Relaxed structures: InAlAsSb

In InAlAsSb, a fraction x of the Sb atoms was replaced by P. Every composition used one cell of 8 atoms with 2 of these sites, and the atoms and the lattice relaxed.

InAlAsSb (Pmn21), relaxed in PBE (VASP):
{"group": "Pmn2_1", "cell": {"a": 4.397, "b": 8.742, "c": 6.196}, "sites": [["Al", "2a", 0, 0.1336, 0.7674], ["As", "2a", 0, 0.3723, 0.9826], ["In", "2a", 0, 0.623, 0.7324], ["Sb", "2a", 0, 0.8807, 0.0176]]}

InAlAsSb (Pmn21), relaxed in LDA (GPAW):
{"group": "Pmn2_1", "cell": {"a": 4.288, "b": 8.53, "c": 6.04}, "sites": [["Al", "2a", 0, 0.134, 0.7667], ["As", "2a", 0, 0.3737, 0.9849], ["In", "2a", 0, 0.6222, 0.7329], ["Sb", "2a", 0, 0.8794, 0.0154]]}

In2Al2As2SbP (Pm), relaxed in LDA (GPAW):
{"group": "Pm", "cell": {"a": 5.873, "b": 4.159, "c": 8.315, "beta": 90.28}, "sites": [["Al", "1a", 0.7825, 0, 0.8868], ["Al", "1b", 0.2289, 0.5, 0.1298], ["As", "1a", 0.9831, 0, 0.6286], ["As", "1b", 0.4815, 0.5, 0.3605], ["In", "1a", 0.7445, 0, 0.3612], ["In", "1b", 0.2461, 0.5, 0.6213], ["P", "1a", 0.0168, 0, 0.1211], ["Sb", "1b", 0.5166, 0.5, 0.8908]]}

InAlAsP (Pmn21), relaxed in PBE (VASP):
{"group": "Pmn2_1", "cell": {"a": 4.11, "b": 8.291, "c": 5.811}, "sites": [["Al", "2a", 0, 0.1101, 0.7443], ["As", "2a", 0, 0.3596, 0.9774], ["In", "2a", 0, 0.6411, 0.759], ["P", "2a", 0, 0.8947, 0.0193]]}

InAlAsP (Pmn21), relaxed in LDA (GPAW):
{"group": "Pmn2_1", "cell": {"a": 4.035, "b": 8.114, "c": 5.695}, "sites": [["Al", "2a", 0, 0.1117, 0.7436], ["As", "2a", 0, 0.361, 0.9798], ["In", "2a", 0, 0.6398, 0.7589], ["P", "2a", 0, 0.8931, 0.0177]]}
